Mo4Rh3Ni3 (P3m1)

This crystal was modelled from Mo4Ru3Ni3 (P3m1; itself made from Ru by substitution) by replacing Ru by Rh.

Structure relaxed by PBEsol in the program VASP. Relaxed separately: the machine-learned potential MACE-MPA-0.

Computing times, on virtual CPUs of a shared Intel Xeon server
Method | k-points | One run
PBEsol (VASP) | 14×14×2 | 3.7 min on 16 CPUs
MACE-MPA-0 | n/a | under 1 s on 1 CPU
One run is the wall time to compute the 10-atom cell from scratch, at fixed geometry with those k-points, plus any analysis of its bands, orbitals and charges, which differs between methods.

A machine-learned potential finds that this structure, once disturbed, distorts and gains at least 26 meV per atom. The density of states is a broadened average over interpolated bands, and can be 20% or more from the value at the Fermi level itself. The spins were started parallel, and another order may lie lower.

Property | Method and value
Formation energy (eV/atom) | PBEsol gives 0.108, MACE-MPA-0 gives 0.102
Spin moment per atom (μB) | PBEsol gives 0.06
Volume per atom (Å³) | PBEsol gives 13.53, MACE-MPA-0 gives 14.01
Density of states at E_F (states/eV per atom) | PBEsol gives 1.38

It has no band gap in PBEsol, and the states at the Fermi level are mainly Ni d, Rh d and Mo d.

At 0 K, MACE-MPA-0 finds it unstable, with imaginary vibration at the zone centre (down to 40i cm⁻¹). In PBEsol it is unstable against its elements.

The crystal is trigonal (P3m1). Its primitive cell in JSON:
{"lattice_angstrom": [[2.6927, 0.0, 0.0], [-1.3463, 2.3319, 0.0], [0.0, 0.0, 21.5465]], "species": ["Ni", "Ni", "Ni", "Mo", "Mo", "Mo", "Mo", "Rh", "Rh", "Rh"], "fractional": [[0.6667, 0.3333, 0.2426], [0.0, 0.0, 0.7611], [0.0, 0.0, 0.9523], [0.6667, 0.3333, 0.0472], [0.6667, 0.3333, 0.4372], [0.0, 0.0, 0.552], [0.6667, 0.3333, 0.6666], [0.0, 0.0, 0.1464], [0.0, 0.0, 0.3381], [0.6667, 0.3333, 0.8565]]}